Relaxed structures: Hf3TiN4

A uniaxial stress strained Hf3TiN4 along [111]. Positive strain is tensile. The atoms and the rest of the lattice relaxed, so that the only stress is the imposed one.

Hf3TiN4 (Pm-3m), +0.5% uniaxial strain along [111], relaxed in r2SCAN (VASP):
{"group": "R-3m", "cell": {"a": 6.297, "c": 7.763}, "sites": [["Hf", "9d", 0, 0.5, 0.5], ["N", "3a", 0, 0, 0], ["N", "9e", 0, 0.5, 0], ["Ti", "3b", 0, 0, 0.5]]}

Hf3TiN4 (Pm-3m), +0.5% uniaxial strain along [111], relaxed in PBE (GPAW):
{"group": "R-3m", "cell": {"a": 6.344, "c": 7.82}, "sites": [["Hf", "9d", 0, 0.5, 0.5], ["N", "3a", 0, 0, 0], ["N", "9e", 0, 0.5, 0], ["Ti", "3b", 0, 0, 0.5]]}

Hf3TiN4 (Pm-3m), +1% uniaxial strain along [111], relaxed in r2SCAN (VASP):
{"group": "R-3m", "cell": {"a": 6.288, "c": 7.802}, "sites": [["Hf", "9d", 0, 0.5, 0.5], ["N", "3a", 0, 0, 0], ["N", "9e", 0, 0.5, 0], ["Ti", "3b", 0, 0, 0.5]]}

Hf3TiN4 (Pm-3m), +1% uniaxial strain along [111], relaxed in PBE (GPAW):
{"group": "R-3m", "cell": {"a": 6.334, "c": 7.859}, "sites": [["Hf", "9d", 0, 0.5, 0.5], ["N", "3a", 0, 0, 0], ["N", "9e", 0, 0.5, 0], ["Ti", "3b", 0, 0, 0.5]]}

Hf3TiN4 (Pm-3m), +1.5% uniaxial strain along [111], relaxed in r2SCAN (VASP):
{"group": "R-3m", "cell": {"a": 6.28, "c": 7.84}, "sites": [["Hf", "9d", 0, 0.5, 0.5], ["N", "3a", 0, 0, 0], ["N", "9e", 0, 0.5, 0], ["Ti", "3b", 0, 0, 0.5]]}

Hf3TiN4 (Pm-3m), +1.5% uniaxial strain along [111], relaxed in PBE (GPAW):
{"group": "R-3m", "cell": {"a": 6.326, "c": 7.898}, "sites": [["Hf", "9d", 0, 0.5, 0.5], ["N", "3a", 0, 0, 0], ["N", "9e", 0, 0.5, 0], ["Ti", "3b", 0, 0, 0.5]]}

Hf3TiN4 (Pm-3m), +1.5% uniaxial strain along [111], other dimensions held, relaxed in r2SCAN (VASP):
{"group": "R-3m", "cell": {"a": 6.307, "c": 7.84}, "sites": [["Hf", "9d", 0, 0.5, 0.5], ["N", "3a", 0, 0, 0], ["N", "9e", 0, 0.5, 0], ["Ti", "3b", 0, 0, 0.5]]}

Hf3TiN4 (Pm-3m), +1.5% uniaxial strain along [111], other dimensions held, relaxed in PBE (GPAW):
{"group": "R-3m", "cell": {"a": 6.353, "c": 7.898}, "sites": [["Hf", "9d", 0, 0.5, 0.5], ["N", "3a", 0, 0, 0], ["N", "9e", 0, 0.5, 0], ["Ti", "3b", 0, 0, 0.5]]}
